Relaxed structures: Pt7In

In Pt7In, every Pt atom was replaced by Co or Ir. Each began in the structure of Pt7In, and the atoms and the lattice relaxed within its symmetry.

Pt7In (Fm-3m), relaxed in LDA (Quantum ESPRESSO):
{"group": "Fm-3m", "cell": {"a": 7.845}, "sites": [["In", "4b", 0, 0, 0.5], ["Pt", "4a", 0, 0, 0], ["Pt", "24d", 0, 0.25, 0.25]]}

Pt7In (Fm-3m), relaxed in BLYP (SIESTA):
{"group": "Fm-3m", "cell": {"a": 8.187}, "sites": [["In", "4b", 0, 0, 0.5], ["Pt", "4a", 0, 0, 0], ["Pt", "24d", 0, 0.25, 0.25]]}

Ir7In (Fm-3m), relaxed in LDA (Quantum ESPRESSO):
{"group": "Fm-3m", "cell": {"a": 7.704}, "sites": [["In", "4b", 0, 0, 0.5], ["Ir", "4a", 0, 0, 0], ["Ir", "24d", 0, 0.25, 0.25]]}

Ir7In (Fm-3m), relaxed in HSE06 (VASP):
{"group": "Fm-3m", "cell": {"a": 7.762}, "sites": [["In", "4b", 0, 0, 0.5], ["Ir", "4a", 0, 0, 0], ["Ir", "24d", 0, 0.25, 0.25]]}

Ir7In (Fm-3m), relaxed in BLYP (SIESTA):
{"group": "Fm-3m", "cell": {"a": 7.978}, "sites": [["In", "4b", 0, 0, 0.5], ["Ir", "4a", 0, 0, 0], ["Ir", "24d", 0, 0.25, 0.25]]}

Ir7In (Fm-3m), held on the lattice of Pt7In, relaxed in r2SCAN (VASP):
{"group": "Fm-3m", "cell": {"a": 7.961}, "sites": [["In", "4b", 0, 0, 0.5], ["Ir", "4a", 0, 0, 0], ["Ir", "24d", 0, 0.25, 0.25]]}

Ir7In (Fm-3m), held on the lattice of Pt7In, relaxed in PBEsol (VASP):
{"group": "Fm-3m", "cell": {"a": 7.907}, "sites": [["In", "4b", 0, 0, 0.5], ["Ir", "4a", 0, 0, 0], ["Ir", "24d", 0, 0.25, 0.25]]}

Ir7In (Fm-3m), held on the lattice of Pt7In, relaxed in HSE06 (VASP):
{"group": "Fm-3m", "cell": {"a": 7.938}, "sites": [["In", "4b", 0, 0, 0.5], ["Ir", "4a", 0, 0, 0], ["Ir", "24d", 0, 0.25, 0.25]]}
